Relaxed structures: InAs

In InAs, one In atom in 16 was replaced by Nb, Ru or W. All runs used one cell of 32 atoms, in which the atoms and the lattice relaxed.

Nb substituting for In in InAs (Fm-3m), 1 in 16, relaxed in r2SCAN:
{"group": "R3m", "cell": {"a": 16.081, "c": 9.803}, "sites": [["As", "3a", 0, 0, 0.5141], ["As", "9b", 0.0038, 0.5019, 0.5022], ["As", "9b", 0.0738, 0.1476, 0.1523], ["As", "9b", 0.1666, 0.0833, 0.846], ["As", "18c", 0.0003, 0.2485, 0.4995], ["In", "9b", 0.0051, 0.5026, 0.9945], ["In", "9b", 0.0832, 0.1664, 0.6719], ["In", "9b", 0.1645, 0.0822, 0.3356], ["In", "18c", 0.0009, 0.2523, 0.008], ["Nb", "3a", 0, 0, 0.9549]]}

Nb substituting for In in InAs (Fm-3m), 1 in 16, relaxed in PBEsol:
{"group": "R3m", "cell": {"a": 16.11, "c": 9.588}, "sites": [["As", "3a", 0, 0, 0.5182], ["As", "9b", 0.0039, 0.5019, 0.5155], ["As", "9b", 0.0658, 0.1316, 0.1292], ["As", "9b", 0.176, 0.088, 0.8476], ["As", "18c", 0.0041, 0.2476, 0.4971], ["In", "9b", 0.0836, 0.1673, 0.6805], ["In", "9b", 0.1614, 0.0807, 0.3347], ["In", "9b", 0.1672, 0.3345, 0.3232], ["In", "18c", 0.0806, 0.4118, 0.6817], ["Nb", "3a", 0, 0, 0.9177]]}

Ru substituting for In in InAs (Fm-3m), 1 in 16, relaxed in r2SCAN:
{"group": "Im-3m", "cell": {"a": 11.327}, "sites": [["As", "8c", 0.25, 0.25, 0.25], ["As", "12d", 0, 0.25, 0.5], ["As", "12e", 0, 0, 0.2208], ["In", "6b", 0, 0, 0.5], ["In", "24h", 0, 0.2503, 0.2503], ["Ru", "2a", 0, 0, 0]]}

Ru substituting for In in InAs (Fm-3m), 1 in 16, relaxed in PBEsol:
{"group": "Im-3m", "cell": {"a": 11.27}, "sites": [["As", "8c", 0.25, 0.25, 0.25], ["As", "12d", 0, 0.25, 0.5], ["As", "12e", 0, 0, 0.219], ["In", "6b", 0, 0, 0.5], ["In", "24h", 0, 0.2508, 0.2508], ["Ru", "2a", 0, 0, 0]]}

W substituting for In in InAs (Fm-3m), 1 in 16, relaxed in r2SCAN:
32
Lattice="-5.655 -5.6547 5.6525 -5.7097 5.6807 -5.6811 5.681 -5.7092 -5.6809" pbc="T T T"
As -0.033 -0.032 -8.987
In -2.891 -2.885 -5.676
As -0.026 -2.82 -5.743
As -2.824 -0.024 -5.749
In 2.727 -2.908 -5.643
In -2.915 2.729 -5.642
As 0.057 -5.705 -2.891
In 2.871 -5.738 -2.883
As -2.893 -2.888 -2.926
As -5.709 0.064 -2.891
In -5.744 2.876 -2.88
In -2.889 -5.727 -2.762
In -0.05 -2.952 -2.804
In -5.733 -2.885 -2.762
In -2.958 -0.047 -2.804
As -0.12 -0.11 -2.696
In 0.032 -5.713 -0.039
In -5.651 -5.646 0.001
As -2.798 -5.621 -0.008
As -5.624 -2.795 -0.01
In -2.81 -2.805 0.022
As -0.006 -2.382 -0.006
In -5.715 0.035 -0.039
As -2.385 0.001 -0.003
As -0.088 -8.667 0.078
As -8.667 -0.083 0.075
As -8.45 -2.856 2.847
As -2.859 -8.445 2.85
In -2.866 -5.696 2.854
In -5.7 -2.86 2.852
As -2.941 -2.938 2.929
W -5.357 -5.357 5.356

W substituting for In in InAs (Fm-3m), 1 in 16, relaxed in PBEsol:
32
Lattice="-5.5602 -5.5604 5.5602 -5.7233 5.6418 -5.6418 5.6416 -5.7236 -5.6419" pbc="T T T"
As -0.083 -2.809 -5.718
As -2.809 -0.079 -5.719
In -2.945 -2.941 -5.647
In 2.657 -2.909 -5.562
In -2.911 2.661 -5.561
As -5.592 -5.589 -3.496
As 0.066 -5.722 -2.919
In 2.885 -5.728 -2.893
As -2.908 -2.904 -2.877
As -5.724 0.07 -2.921
In -5.732 2.889 -2.892
In -0.089 -2.981 -2.819
In -2.985 -0.086 -2.821
In -2.829 -5.728 -2.747
As 2.731 -2.85 -2.743
In -5.731 -2.826 -2.746
As -0.172 -0.167 -2.747
As -2.854 2.736 -2.741
In -5.553 -5.55 -0.084
In 0.088 -5.643 -0.096
As 0.049 -2.232 -0.055
In -5.646 0.092 -0.096
As -2.236 0.051 -0.055
As -2.732 -5.569 -0.007
In -2.758 -2.753 -0.001
As -5.577 -2.725 -0.006
As -0.09 -8.543 0.082
As -8.547 -0.085 0.08
In -2.862 -5.641 2.855
In -5.644 -2.859 2.855
As -2.865 -2.862 2.857
W -5.171 -5.167 5.16
